Relaxed structures: Li2InAlS4

One point defect at a time was put into Li2InAlS4: Li vacancy (site 2 of 2); In-on-Al antisite. The perfect cell has 32 atoms. Its lattice was held, and the atoms relaxed.

A neutral Li vacancy (site 2 of 2) in Li2InAlS4 (I-4), 32-atom cell, spin-polarized, relaxed in PBEsol (VASP):
{"group": "I-4", "cell": {"a": 7.935, "c": 21.28}, "sites": [["Al", "8g", 0.2474, 0.7499, 0.124], ["In", "4e", 0, 0, 0.2512], ["In", "4f", 0, 0.5, 0.5001], ["Li", "2b", 0, 0, 0.5], ["Li", "2c", 0, 0.5, 0.25], ["Li", "2d", 0, 0.5, 0.75], ["Li", "8g", 0.2449, 0.7513, 0.8763], ["S", "8g", 0.0111, 0.256, 0.3172], ["S", "8g", 0.0128, 0.7583, 0.064], ["S", "8g", 0.0134, 0.7546, 0.5664], ["S", "8g", 0.015, 0.2536, 0.8156]]}

A neutral In-on-Al antisite in Li2InAlS4 (I-4), 32-atom cell, relaxed in PBEsol (VASP):
{"group": "I-4", "cell": {"a": 7.935, "c": 21.28}, "sites": [["Al", "2b", 0, 0, 0.5], ["Al", "2c", 0, 0.5, 0.25], ["Al", "2d", 0, 0.5, 0.75], ["In", "2a", 0, 0, 0], ["In", "8g", 0.2428, 0.2464, 0.373], ["Li", "4e", 0, 0, 0.2461], ["Li", "4f", 0, 0.5, 0.5015], ["Li", "8g", 0.2459, 0.2489, 0.6271], ["S", "8g", 0.0023, 0.7351, 0.8096], ["S", "8g", 0.0049, 0.2363, 0.5592], ["S", "8g", 0.006, 0.2558, 0.0644], ["S", "8g", 0.0084, 0.7416, 0.3058]]}
